Relaxed structures from a DFT study of interstitial Ti in CaF2 (Fm-3m)

They can include metastable forms and reference structures, such as a clean host or a free molecule. Learned potentials proposed many of the starting structures, and made any amorphous part.

A periodic cell (Ca20F40Ti, charge +4), relaxed in r2SCAN:
61
Lattice="-2.7192 5.4383 8.1575 8.1575 5.4383 2.7192 -8.1575 5.4383 -2.7192" pbc="T T T"
F -6.75 6.769 -1.307
Ca -2.721 2.725 -0.02
Ca -5.394 5.397 -0.049
Ca -0.052 5.39 0.006
Ca -2.721 8.152 -0.026
F -4.066 4.092 1.299
F -4.14 6.779 1.304
F -1.402 6.783 1.315
F 1.297 6.762 1.276
F -4.12 9.539 1.306
F -1.41 9.514 1.328
F 1.307 9.558 1.314
F -1.394 4.099 1.404
F 1.399 4.116 1.367
F -6.883 9.025 1.439
F -7.123 6.747 1.713
Ca 0.008 2.722 2.377
Ca -2.754 5.483 2.646
Ca 2.779 5.45 2.644
Ca -0.072 8.152 2.611
Ca -2.782 10.858 2.631
Ti -8.147 8.154 2.719
Ca -5.104 8.154 2.711
Ca 8.087 5.459 2.755
F -7.157 9.574 3.725
F 1.389 6.762 3.958
F 4.081 6.8 4.011
F -1.443 6.879 4.031
F -6.874 7.305 3.996
F 1.378 9.431 3.976
F -1.467 9.544 4.017
F -4.054 12.2 4.01
F -4.106 6.756 4.102
F 6.763 6.775 4.106
F -4.15 9.55 4.112
F -1.254 12.708 4.163
F -1.012 4.113 4.402
Ca -0.006 5.906 5.415
Ca 2.799 8.162 5.351
Ca -0.01 10.402 5.41
Ca -3.05 13.601 5.397
Ca -2.813 8.159 5.485
Ca -5.415 10.922 5.463
F -0.995 12.181 6.454
F -6.773 9.538 6.717
F 4.142 9.551 6.718
F -1.282 14.457 6.69
F -4.094 6.8 6.825
F 1.431 6.884 6.799
F -4.104 9.533 6.814
F 1.452 9.554 6.809
F -6.764 12.222 6.793
F -4.014 12.219 6.801
F -1.401 6.761 6.875
F -1.39 9.431 6.852
Ca 0.058 8.155 8.221
Ca 2.767 10.862 8.199
Ca -0.021 13.594 8.477
F 1.402 9.514 9.501
F 4.116 9.543 9.521
F 1.383 12.21 9.463

A periodic cell (Ca20F40Ti, charge +2, atomic moments summing to 1.8 μB), relaxed in r2SCAN:
61
Lattice="-2.7192 5.4383 8.1575 8.1575 5.4383 2.7192 -8.1575 5.4383 -2.7192" pbc="T T T"
F -6.789 6.775 -1.357
F -4.083 6.789 -1.355
Ca -2.735 2.715 -0.004
Ca -5.438 5.437 0
Ca -0.031 5.437 -0.005
Ca -2.735 8.153 -0.002
F -4.086 4.079 1.346
F -1.387 6.79 1.349
F -1.379 4.088 1.359
F 1.369 4.094 1.361
F 4.074 4.079 1.364
F -4.098 6.781 1.354
F 1.318 6.775 1.352
F -4.098 9.526 1.353
F -1.387 9.518 1.35
F 1.318 9.532 1.352
F -6.9 6.882 1.451
Ca -0.004 2.715 2.501
Ca -2.732 5.43 2.702
Ca 2.719 5.431 2.719
Ca 8.126 5.431 2.713
Ti -8.176 8.154 2.715
Ca -5.24 8.153 2.729
Ca -0.051 8.153 2.687
Ca -2.732 10.877 2.701
F 1.353 6.8 4.044
F -9.449 9.425 3.982
F -6.908 9.425 3.991
F 1.353 9.507 4.045
F -4.1 6.775 4.101
F -1.407 6.8 4.067
F 4.071 6.791 4.065
F 6.778 6.781 4.078
F -4.099 9.532 4.101
F -1.407 9.506 4.067
F -4.091 12.212 4.05
F -1.283 3.987 4.159
F 1.258 3.987 4.17
F -1.284 12.32 4.16
Ca -0.016 5.66 5.436
Ca 2.732 8.154 5.4
Ca -0.016 10.647 5.435
Ca -5.457 10.868 5.45
Ca -2.951 13.592 5.424
Ca -2.765 8.152 5.471
F -1.292 12.319 6.701
F 1.248 12.321 6.711
F -4.102 6.79 6.806
F -1.385 6.8 6.827
F 1.375 6.801 6.804
F -6.809 9.527 6.792
F -4.101 9.516 6.806
F -1.385 9.506 6.827
F 1.374 9.506 6.804
F 4.066 9.532 6.77
F -4.092 12.217 6.8
Ca 0.018 8.153 8.184
Ca 2.7 10.877 8.169
Ca -0.029 13.592 8.369
F 4.065 9.527 9.519
F 1.347 12.218 9.511

A periodic cell (Ca20F40Ti), relaxed in r2SCAN:
61
Lattice="-2.7192 5.4383 8.1575 8.1575 5.4383 2.7192 -8.1575 5.4383 -2.7192" pbc="T T T"
F -6.778 6.779 -1.378
F -4.081 6.799 -1.356
F -4.071 4.099 -1.338
Ca -2.72 2.719 -0.003
Ca -5.441 5.45 0.014
Ca -2.719 8.156 -0.004
F -1.367 4.097 1.333
F 1.38 4.097 1.34
F -4.054 9.535 1.349
F -4.074 4.076 1.359
F 4.076 4.076 1.363
F -6.822 6.827 1.388
F -4.054 6.779 1.35
F -1.358 6.799 1.351
F 1.338 6.778 1.374
F 4.086 6.777 1.38
F -1.358 9.515 1.351
F 1.339 9.536 1.373
Ca 0.006 2.718 2.617
Ca -2.703 5.425 2.719
Ca 2.717 5.427 2.733
Ti -8.156 8.157 2.715
Ca -5.338 8.156 2.722
Ca -0.009 8.157 2.704
Ca -2.704 10.888 2.719
F -9.492 9.485 4.043
F -1.328 4.047 4.101
F 1.335 4.048 4.107
F -4.062 6.778 4.097
F -1.372 6.813 4.059
F 1.375 6.814 4.063
F 4.085 6.8 4.078
F 6.791 6.777 4.051
F -6.829 9.487 4.051
F -4.062 9.534 4.097
F -1.372 9.5 4.059
F 1.376 9.5 4.063
F -4.097 12.216 4.055
F -1.328 12.265 4.101
Ca 0.001 5.534 5.435
Ca -2.729 8.156 5.445
Ca 2.731 8.156 5.426
Ca 0.001 10.78 5.434
Ca -5.454 10.865 5.433
Ca -2.822 13.594 5.429
F -4.083 6.8 6.792
F -1.375 6.813 6.808
F 1.372 6.814 6.811
F -4.083 9.513 6.792
F -1.374 9.499 6.808
F 1.372 9.499 6.811
F 4.061 9.535 6.774
F -4.103 12.216 6.803
F -1.334 12.265 6.762
F 1.328 12.266 6.771
Ca -2.716 10.887 8.137
Ca 0.01 8.156 8.168
Ca 2.703 10.887 8.152
Ca -0.007 13.595 8.256
F 4.054 9.536 9.521
Ca 5.442 10.864 10.857

A periodic cell (Ca20F40Ti, charge +1, atomic moments summing to 0.9 μB), relaxed in r2SCAN:
61
Lattice="-2.7192 5.4383 8.1575 8.1575 5.4383 2.7192 -8.1575 5.4383 -2.7192" pbc="T T T"
F -6.798 6.776 -1.369
F -4.089 6.79 -1.354
F -4.097 4.089 -1.349
Ca -2.736 2.715 -0.004
Ca -5.451 5.449 0.011
Ca -2.736 8.154 -0.003
F -1.373 4.088 1.343
F -1.382 6.79 1.348
F -1.382 9.517 1.348
F -4.086 4.079 1.35
F 1.359 4.093 1.35
F 4.068 4.079 1.366
F -4.082 6.781 1.36
F 1.327 6.776 1.364
F 4.06 6.779 1.37
F -6.86 6.852 1.415
F -4.082 9.527 1.36
F 1.327 9.532 1.363
Ca -0.004 2.715 2.551
Ca -2.721 5.419 2.713
Ca 2.706 5.42 2.73
Ti -8.173 8.153 2.716
Ca -5.288 8.154 2.73
Ca -0.041 8.154 2.688
Ca -2.721 10.888 2.713
F -9.487 9.454 4.017
F -6.872 9.454 4.029
F -1.318 4.015 4.122
F 1.297 4.017 4.134
F -4.088 6.776 4.091
F -1.395 6.809 4.066
F 1.353 6.81 4.056
F 4.071 6.791 4.07
F 6.784 6.78 4.062
F -4.087 9.531 4.092
F -1.395 9.498 4.066
F 1.353 9.498 4.056
F -4.103 12.214 4.059
F -1.318 12.291 4.123
Ca -0.016 5.57 5.435
Ca 2.73 8.154 5.41
Ca -0.016 10.736 5.436
Ca -5.468 10.857 5.439
Ca -2.903 13.591 5.423
Ca -2.762 8.153 5.46
F -1.33 12.291 6.737
F 1.285 12.291 6.749
F -4.103 6.79 6.801
F -1.385 6.809 6.815
F 1.363 6.81 6.805
F -4.103 9.516 6.8
F -1.385 9.497 6.816
F 1.363 9.497 6.805
F 4.055 9.531 6.779
F -4.109 12.219 6.793
Ca -2.74 10.887 8.141
Ca 0.008 8.153 8.184
Ca 2.689 10.887 8.158
Ca -0.029 13.592 8.32
F 4.048 9.526 9.512
Ca 5.418 10.858 10.86

A periodic cell (Ca20F40Ti, charge +3, atomic moments summing to 0.9 μB), relaxed in r2SCAN:
61
Lattice="-2.7192 5.4383 8.1575 8.1575 5.4383 2.7192 -8.1575 5.4383 -2.7192" pbc="T T T"
F -6.762 6.775 -1.334
Ca -2.719 2.718 -0.004
Ca -5.404 5.423 -0.025
Ca -0.035 5.422 0.02
Ca -2.72 8.157 -0.004
F -4.071 4.084 1.327
F -4.112 6.783 1.342
F -1.389 6.791 1.348
F 1.323 6.775 1.329
F -4.108 9.531 1.343
F -1.387 9.522 1.349
F 1.325 9.538 1.33
F -1.374 4.092 1.39
F 1.394 4.1 1.383
F -6.952 6.924 1.52
Ca 0.015 2.718 2.464
Ca -2.741 5.453 2.681
Ca 2.753 5.45 2.695
Ca 8.123 5.451 2.738
Ti -8.155 8.157 2.719
Ca -5.184 8.158 2.73
Ca -0.051 8.157 2.663
Ca -2.741 10.863 2.682
F -9.37 9.38 3.922
F -6.959 9.39 3.923
F 1.372 6.805 4.024
F 4.087 6.792 4.048
F 1.372 9.507 4.024
F -4.052 12.214 4.041
F -4.106 6.774 4.11
F -1.411 6.806 4.063
F 6.784 6.782 4.105
F -4.107 9.539 4.112
F -1.412 9.509 4.063
F 1.216 3.942 4.231
F -1.195 3.95 4.231
F -1.205 12.371 4.223
Ca 0 5.754 5.434
Ca 2.772 8.157 5.386
Ca -0.001 10.559 5.435
Ca -2.971 13.595 5.422
Ca -2.773 8.156 5.485
Ca -5.415 10.892 5.47
F -1.204 12.361 6.634
F 1.207 12.371 6.651
F -4.087 6.791 6.822
F -1.373 6.804 6.846
F 1.411 6.807 6.806
F -6.783 9.532 6.762
F -4.087 9.522 6.822
F -1.372 9.507 6.846
F 1.411 9.508 6.806
F 4.109 9.538 6.76
F -6.77 12.229 6.802
F -4.046 12.221 6.81
Ca 0.05 8.157 8.206
Ca 2.741 10.861 8.188
Ca -0.014 13.594 8.409
F 1.386 9.522 9.522
F 4.108 9.531 9.527
F 1.373 12.219 9.485

A periodic cell (Ca20F40Ti, charge +3, atomic moments summing to 0.9 μB), relaxed in r2SCAN:
61
Lattice="-2.7192 5.4383 8.1575 8.1575 5.4383 2.7192 -8.1575 5.4383 -2.7192" pbc="T T T"
F -6.766 6.812 -1.441
Ca -2.653 2.732 -0.01
Ca -5.396 5.424 -0.044
Ca -2.688 8.189 -0.036
Ca 0.111 5.417 0.079
Ca -0.01 10.844 0.245
F -4.015 4.104 1.296
F -6.719 6.807 1.314
F -4.029 6.825 1.288
F -1.264 6.833 1.294
F -4.029 9.514 1.348
F -1.281 4.055 1.398
F 1.454 4.061 1.413
F -1.366 9.509 1.365
F 1.374 9.506 1.379
F 1.435 6.807 1.464
Ca -2.646 5.502 2.418
Ca 0.091 2.739 2.718
Ca 2.799 5.425 2.719
Ca -5.338 8.091 2.696
Ca -0.015 8.178 2.734
Ca -2.738 10.921 2.678
F -1.604 6.988 3.988
F -9.571 9.501 4.034
F -6.944 9.6 4.036
F -4.098 6.646 4.121
F 4.038 6.83 4.065
F 6.803 6.811 4.097
F 1.421 9.447 4.078
F -4.144 9.52 4.067
F -1.324 9.684 4.053
F -4.031 12.212 4.107
F -1.276 12.358 4.082
F 1.495 4.152 4.244
F -0.92 4.483 4.208
F 1.125 6.657 4.19
Ca -2.562 5.48 5.385
Ca 2.868 8.218 5.434
Ca -2.679 8.496 5.399
Ca 0.109 10.898 5.4
Ti 0.441 5.398 5.49
Ca -5.403 10.887 5.497
Ca -2.682 13.32 5.516
F -0.943 6.596 6.504
F 1.512 6.697 6.663
F -6.753 9.498 6.747
F -6.764 12.244 6.745
F -3.718 6.84 6.769
F -1.251 9.481 6.812
F 1.492 9.489 6.782
F 4.499 9.475 6.752
F -4.024 9.574 6.839
F -4.05 12.219 6.844
F 1.372 12.309 6.791
F -1.288 12.159 6.851
Ca 0.076 8.141 8.14
Ca 2.54 10.908 8.151
Ca -0.008 13.577 8.216
F 4.143 9.641 9.394
F 1.393 9.516 9.495
F 1.456 12.245 9.538

A periodic cell (Ca20F40Ti, charge +3, atomic moments summing to 0.9 μB), relaxed in r2SCAN:
61
Lattice="-2.7192 5.4383 8.1575 8.1575 5.4383 2.7192 -8.1575 5.4383 -2.7192" pbc="T T T"
F -6.837 6.751 -1.397
F -4.13 4.089 -1.265
F -4.135 6.835 -1.284
Ca -2.697 2.743 -0.006
Ca -5.457 5.463 -0.017
Ca -2.802 8.17 0.012
F -1.036 3.897 1.174
F 1.304 9.546 1.338
F 4.068 4.122 1.407
F -6.823 6.762 1.37
F 1.042 6.788 1.401
F 3.981 6.871 1.37
F -1.457 9.412 1.382
F -4.23 9.524 1.398
F -3.805 4.269 1.503
F -1.735 6.432 1.481
F -4.184 6.782 1.533
F 1.424 4.147 1.588
Ca -0.077 2.382 2.677
Ca -0.162 5.341 2.698
Ca 2.897 5.52 2.744
Ti -3.134 5.56 2.81
Ca -5.605 8.236 2.759
Ca -0.006 8.423 2.771
Ca -2.83 10.866 2.775
F -1.82 4.141 3.641
F -1.518 6.657 4.016
F 1.185 6.704 4.043
F -4.051 6.798 4.037
F -9.601 9.533 4.001
F 6.674 6.654 4.06
F 4.006 6.933 4.123
F -4.16 9.509 4.088
F -1.386 9.529 4.136
F 1.448 9.515 4.103
F -1.441 12.222 4.123
F -4.15 12.287 4.112
F 0.887 4.029 4.2
F -6.866 9.579 4.177
Ca -2.804 13.625 5.419
Ca -2.776 8.203 5.471
Ca 2.653 8.176 5.522
Ca -5.501 10.915 5.491
Ca -0.008 10.903 5.495
Ca -0.047 5.54 5.751
F -4.15 9.545 6.73
F 3.939 9.72 6.722
F -4.148 6.823 6.761
F -1.449 6.872 6.836
F -1.375 9.525 6.825
F 1.298 9.547 6.843
F -4.139 12.302 6.836
F -1.381 12.293 6.789
F 1.333 12.287 6.832
F 1.321 6.878 6.875
Ca -2.766 10.885 7.881
Ca -0.049 8.215 8.238
Ca 2.61 10.922 8.211
Ca -0.065 13.637 8.169
F 4.003 9.527 9.48
Ca 5.336 10.858 10.829

A periodic cell (Ca20F40Ti, charge +4), relaxed in r2SCAN:
61
Lattice="-2.7192 5.4383 8.1575 8.1575 5.4383 2.7192 -8.1575 5.4383 -2.7192" pbc="T T T"
F -6.817 6.733 -1.444
F -4.11 4.092 -1.234
F -4.124 6.852 -1.244
Ca -5.462 5.456 -0.055
Ca -2.667 2.747 0.004
Ca -2.789 8.219 -0.031
F -0.93 3.812 1.139
F 1.316 9.557 1.321
F 4.08 4.147 1.413
F -6.775 6.755 1.354
F 0.968 6.791 1.402
F 3.973 6.893 1.379
F -1.447 9.361 1.37
F -4.245 9.518 1.398
F -3.75 4.361 1.539
F -1.837 6.212 1.524
F 1.488 4.146 1.644
F -4.165 6.762 1.64
Ca -0.045 2.316 2.644
Ca -0.121 5.291 2.689
Ca 2.93 5.549 2.757
Ca -5.664 8.292 2.759
Ca 0.038 8.457 2.767
Ca -2.827 10.861 2.789
Ti -3.179 5.622 2.85
F -1.938 4.228 3.492
F -1.672 6.607 3.906
F -4.091 6.799 4.026
F -9.6 9.525 3.983
F 6.676 6.604 4.053
F 1.129 6.683 4.059
F 4.005 6.967 4.142
F -4.166 9.51 4.085
F -1.365 9.52 4.133
F 1.497 9.51 4.103
F -1.424 12.238 4.117
F -4.144 12.318 4.139
F 0.754 3.972 4.247
F -6.863 9.598 4.212
Ca 2.627 8.148 5.541
Ca -2.778 8.239 5.483
Ca -5.492 10.923 5.52
Ca 0.019 10.905 5.495
Ca -2.771 13.569 5.466
Ca -0.028 5.536 5.795
F 3.905 9.855 6.632
F -4.152 6.837 6.744
F -4.137 9.558 6.732
F -1.456 6.877 6.787
F -1.349 9.52 6.818
F -1.357 12.276 6.797
F 1.341 12.305 6.826
F 1.324 6.877 6.906
F 1.322 9.549 6.854
F -4.116 12.301 6.887
Ca -2.732 10.859 7.873
Ca -0.041 8.225 8.242
Ca 2.571 10.952 8.238
Ca -0.061 13.643 8.174
F 4.007 9.53 9.414
Ca 5.334 10.855 10.794

A periodic cell (Ca39F78Ti, charge +4), relaxed in r2SCAN:
118
Lattice="-8.1575 5.4383 8.1575 -8.1575 -8.1575 5.4383 8.1575 5.4383 8.1575" pbc="T T T"
F -1.378 -1.449 1.364
Ca -2.747 -0.016 2.726
F -4.07 -4.031 4.102
F -4.08 -1.312 4.087
F -1.347 -1.302 4.074
F 1.414 1.288 4.086
F -1.378 1.414 4.104
F -4.098 1.474 4.094
Ca -5.396 -5.446 5.445
Ca -2.67 -2.668 5.426
Ca -5.436 0.039 5.395
Ca -0.008 -0.003 5.47
Ca -2.731 2.66 5.499
Ca 2.702 2.687 5.46
F -6.736 -6.899 6.734
F -4.087 4.088 6.708
F -1.378 4.105 6.694
F -3.961 -4.055 6.779
F -7.154 -1.411 6.773
F -4.115 -1.297 6.769
F -1.361 -1.338 6.818
F -6.77 1.356 6.793
F -4.079 1.362 6.813
F -1.366 1.388 6.803
F 1.319 1.405 6.806
F -6.818 4.022 6.81
F 4.077 4.029 6.805
F 1.41 4.102 6.853
F -6.597 -4.069 7.036
Ca -8.101 -5.85 8.081
Ca -8.209 -2.894 8.076
Ca -5.132 -2.686 8.13
Ca -2.688 0.032 8.181
Ca -8.076 0.247 8.198
Ca -5.404 2.73 8.167
Ca -0.013 2.736 8.189
Ca 2.784 5.453 8.2
F -10.031 -3.947 8.92
F -9.75 -1.583 9.321
F -6.961 -1.526 9.418
F -4.17 -4.092 9.535
F -1.357 -1.376 9.517
F -9.512 1.278 9.548
F -1.357 1.375 9.503
F -6.786 4.033 9.522
F -4.061 4.088 9.491
F -1.375 4.102 9.487
F 1.368 4.101 9.521
F 4.096 4.087 9.518
F -7.332 -4.209 9.63
F -4.086 -1.327 9.554
F -6.744 1.33 9.565
F -4.069 1.373 9.557
F 1.328 1.397 9.553
Ca -2.738 2.728 10.849
Ca -0.009 5.462 10.822
Ca -2.702 -2.757 10.904
Ca -0.011 -0.047 10.853
Ca -8.152 2.75 10.902
Ca 2.746 2.745 10.863
Ca -5.394 5.399 10.858
Ca -5.352 0.049 10.959
Ca -10.891 0.108 10.975
Ca -8.066 -2.664 11.2
F -1.394 1.332 12.119
F -1.333 -1.419 12.232
F -12.249 -1.339 12.172
F -9.511 -1.292 12.192
F 1.409 1.311 12.232
F -6.789 1.382 12.244
F -6.799 4.088 12.235
F 1.382 4.092 12.201
F -4.073 6.812 12.215
F -1.366 6.79 12.215
F 1.336 6.784 12.229
F -4.028 -1.375 12.255
F -6.726 -1.293 12.271
F -9.501 1.403 12.256
F -4.079 4.074 12.303
F -1.38 4.106 12.254
F -4.066 1.359 12.373
Ca 0.003 2.665 13.231
Ca -5.502 2.754 13.542
Ca -2.753 5.495 13.507
Ca -10.896 -2.694 13.58
Ca -2.616 -0.055 13.567
Ca -8.131 0.063 13.627
Ca -0.026 8.141 13.565
F -0.877 1.089 14.709
F -1.38 -1.516 14.937
F -12.216 -1.354 14.932
F -9.507 -1.341 14.903
F -6.798 -1.342 14.948
F -4.11 6.707 14.939
F -4.069 -1.233 14.976
F -9.436 1.39 14.961
F -6.646 1.388 14.972
F -6.774 4.112 14.956
F -1.375 6.627 14.95
F -1.373 9.412 14.952
F -3.663 1.604 15.134
F -1.784 3.496 15.102
F -4.134 3.977 15.23
Ca -5.517 -0.05 16.331
Ca -10.841 -0.006 16.288
Ca -8.148 2.73 16.328
Ca -5.572 5.555 16.335
Ca -2.746 8.125 16.315
Ca -0.017 10.772 16.292
Ti -3.117 2.874 16.445
F -4.21 1.686 17.495
F -4.004 4.061 17.623
F -6.808 1.343 17.7
F -9.543 1.354 17.669
F -6.737 4.083 17.685
F -4.095 6.754 17.682
Ca -5.571 2.721 19.146
F -6.827 4.074 20.425

A periodic cell (Ca39F78Ti, charge +2, atomic moments summing to 1.8 μB), relaxed in r2SCAN:
118
Lattice="-8.1575 5.4383 8.1575 -8.1575 -8.1575 5.4383 8.1575 5.4383 8.1575" pbc="T T T"
F -1.359 -1.359 1.361
Ca -2.701 -0.026 2.703
F -4.077 -4.079 4.078
F -4.066 -1.359 4.07
F -1.363 -1.36 4.082
F -1.365 1.345 4.06
F 1.353 1.367 4.076
F -4.171 1.449 4.174
Ca -2.703 -2.734 5.441
Ca -5.44 -0.222 5.442
Ca 0.02 -0.018 5.43
Ti -5.438 2.72 5.438
Ca -2.496 2.719 5.438
Ca 2.719 2.719 5.438
Ca -5.439 -5.408 5.455
F -6.705 1.454 6.711
F -4.169 1.456 6.71
F -6.705 3.99 6.702
F -4.168 3.991 6.7
F -6.798 -6.784 6.79
F -6.795 -4.057 6.801
F -4.085 -4.056 6.803
F -6.815 -1.35 6.822
F -1.359 -1.358 6.798
F -4.062 -1.349 6.821
F -1.363 1.34 6.811
F 1.353 1.358 6.791
F -1.365 4.094 6.819
F 1.352 4.071 6.798
F 4.086 4.071 6.802
Ca -8.139 -5.43 8.139
Ca 2.718 5.402 8.147
Ca -5.44 -2.73 8.195
Ca -8.176 -0.017 8.185
Ca -2.7 -0.017 8.184
Ca 0.02 2.711 8.176
Ca -5.438 2.721 8.38
F -9.523 -4.059 9.502
F -6.807 -4.077 9.525
F -4.072 -4.076 9.524
F -9.519 -1.361 9.519
F -6.797 -1.351 9.53
F -1.36 -1.36 9.517
F -4.083 -1.349 9.53
F -6.813 1.349 9.521
F -4.065 1.349 9.517
F 1.364 1.338 9.511
F -9.516 1.363 9.518
F -1.363 1.364 9.518
F -6.814 4.103 9.505
F -4.063 4.104 9.507
F -1.361 4.078 9.515
F 1.36 4.066 9.526
F 4.077 4.067 9.525
Ca -8.139 -2.701 10.885
Ca -2.74 -2.7 10.884
Ca -10.86 0.017 10.875
Ca -5.44 -0.018 10.908
Ca -0.018 0.016 10.874
Ca -8.176 2.721 10.893
Ca -2.702 2.721 10.893
Ca 2.719 2.69 10.859
Ca -0.02 5.412 10.858
Ca -5.439 5.476 10.886
F -12.224 -1.359 12.247
F -9.52 -1.357 12.231
F -1.358 -1.357 12.233
F -9.519 1.361 12.238
F -6.801 1.36 12.237
F -4.078 1.358 12.238
F -1.361 1.36 12.236
F 1.356 1.361 12.237
F -6.794 4.083 12.213
F -4.083 4.082 12.214
F -1.359 4.078 12.24
F 1.346 4.079 12.222
F -4.071 6.805 12.233
F -1.354 6.783 12.215
F -6.796 -1.364 12.259
F -4.084 -1.366 12.258
F 1.449 6.887 12.333
Ca -10.859 -2.693 13.613
Ca -0.019 -2.692 13.613
Ca -8.177 -0.001 13.58
Ca -2.703 -0.002 13.58
Ca -5.439 2.737 13.566
Ca -0.018 2.703 13.597
Ca -2.739 5.419 13.587
Ca -0.225 8.158 13.595
F -12.238 -1.346 14.944
F -6.797 4.071 14.941
F -4.08 4.07 14.943
F -4.069 6.795 14.945
F -9.517 -1.359 14.958
F -6.815 -1.383 14.964
F -4.064 -1.383 14.968
F -1.36 -1.36 14.956
F -9.516 1.356 14.954
F -6.814 1.372 14.955
F -4.066 1.371 14.953
F -1.364 1.355 14.955
F -1.356 4.08 14.955
F -1.355 6.778 14.971
F -1.354 9.532 14.975
Ca -5.44 -0.001 16.092
Ca -10.898 0.009 16.296
Ca -8.178 2.738 16.288
Ca -2.7 2.736 16.288
Ca -5.438 5.449 16.277
Ca -2.74 8.15 16.334
F -4.062 4.068 17.649
F -9.514 1.381 17.661
F -6.815 4.069 17.651
F -4.084 6.778 17.67
F -6.707 1.264 17.761
F -4.171 1.264 17.761
Ca -5.438 2.941 19.029
F -6.812 4.079 20.402

A periodic cell (Ca39F78Ti), relaxed in r2SCAN:
118
Lattice="-8.1575 5.4383 8.1575 -8.1575 -8.1575 5.4383 8.1575 5.4383 8.1575" pbc="T T T"
F -1.368 -1.357 1.371
Ca -2.722 0.004 2.724
F -4.077 -4.079 4.079
F -4.056 -1.384 4.062
F -1.356 -1.363 4.086
F -1.334 1.338 4.058
F -4.109 1.389 4.108
F 1.365 1.359 4.082
Ca -5.438 -5.429 5.444
Ca -2.711 -2.727 5.443
Ca -5.44 -0.114 5.44
Ca 0.011 -0.01 5.441
Ti -5.442 2.72 5.437
Ca -2.606 2.719 5.438
Ca 2.719 2.718 5.438
F -6.794 -6.794 6.801
F -6.794 -4.081 6.798
F -4.082 -4.079 6.801
F -6.82 -1.384 6.821
F -4.056 -1.383 6.82
F -1.351 -1.367 6.801
F -1.335 1.338 6.817
F -6.772 1.388 6.77
F -4.11 1.389 6.77
F 1.363 1.363 6.798
F -6.774 4.05 6.769
F -4.109 4.05 6.769
F -1.335 4.099 6.82
F 1.364 4.077 6.793
F 4.072 4.078 6.797
Ca -8.147 -5.441 8.149
Ca -5.438 -2.727 8.17
Ca -8.156 0.004 8.156
Ca -2.722 0.004 8.154
Ca 0.01 2.721 8.166
Ca -8.155 5.435 8.155
Ca -2.722 5.435 8.154
Ca 2.718 5.427 8.15
Ca -5.439 2.719 8.272
F -9.491 -4.057 9.495
F -6.794 -4.082 9.519
F -4.083 -4.081 9.519
F -9.509 -1.353 9.517
F -6.793 -1.361 9.52
F -4.085 -1.359 9.52
F -1.368 -1.35 9.515
F -6.82 1.34 9.544
F -4.056 1.34 9.541
F -9.52 1.366 9.52
F -1.357 1.366 9.521
F 1.364 1.361 9.515
F -6.819 4.1 9.541
F -4.056 4.1 9.543
F -1.352 4.08 9.524
F 1.362 4.075 9.517
F 4.074 4.077 9.516
Ca -8.147 -2.71 10.875
Ca -2.731 -2.709 10.875
Ca -10.868 0.009 10.875
Ca -5.439 -0.004 10.886
Ca -0.008 0.009 10.873
Ca -8.165 2.723 10.886
Ca -2.71 2.721 10.887
Ca 2.719 2.711 10.872
Ca -5.438 5.448 10.884
Ca 0 5.442 10.881
F -9.513 -1.356 12.228
F -6.796 -1.359 12.236
F -4.082 -1.36 12.235
F -1.363 -1.355 12.23
F -9.518 1.361 12.239
F -6.798 1.36 12.237
F -4.078 1.358 12.239
F -1.359 1.359 12.236
F 1.359 1.361 12.238
F -6.795 4.079 12.24
F -4.081 4.078 12.239
F -1.363 4.075 12.245
F 1.338 4.056 12.215
F -4.085 6.797 12.238
F -1.388 6.776 12.215
F -12.215 -1.336 12.257
F 1.382 6.827 12.266
Ca -8.167 -0.003 13.588
Ca -2.711 -0.004 13.588
Ca -5.438 2.723 13.588
Ca -0.008 2.71 13.599
Ca -2.729 5.429 13.599
Ca -0.121 8.158 13.598
F -9.526 -1.361 14.949
F -6.82 -1.382 14.93
F -4.059 -1.382 14.933
F -1.351 -1.362 14.948
F -6.821 1.381 14.932
F -4.056 1.379 14.93
F -12.241 -1.357 14.955
F -9.52 1.352 14.952
F -1.357 1.351 14.954
F -6.795 4.08 14.952
F -4.083 4.079 14.954
F -1.364 4.07 14.958
F -4.083 6.799 14.953
F -1.389 6.776 14.981
F -1.389 9.539 14.98
Ca -5.441 0.001 16.2
Ca -10.887 -0.002 16.308
Ca -8.158 2.716 16.319
Ca -2.721 2.715 16.318
Ca -5.438 5.446 16.304
Ca -2.73 8.16 16.325
F -6.774 1.331 17.701
F -4.109 1.332 17.702
F -9.547 1.384 17.657
F -6.82 4.104 17.652
F -4.055 4.104 17.651
F -4.082 6.801 17.675
Ca -5.44 2.834 19.032
F -6.819 4.103 20.412
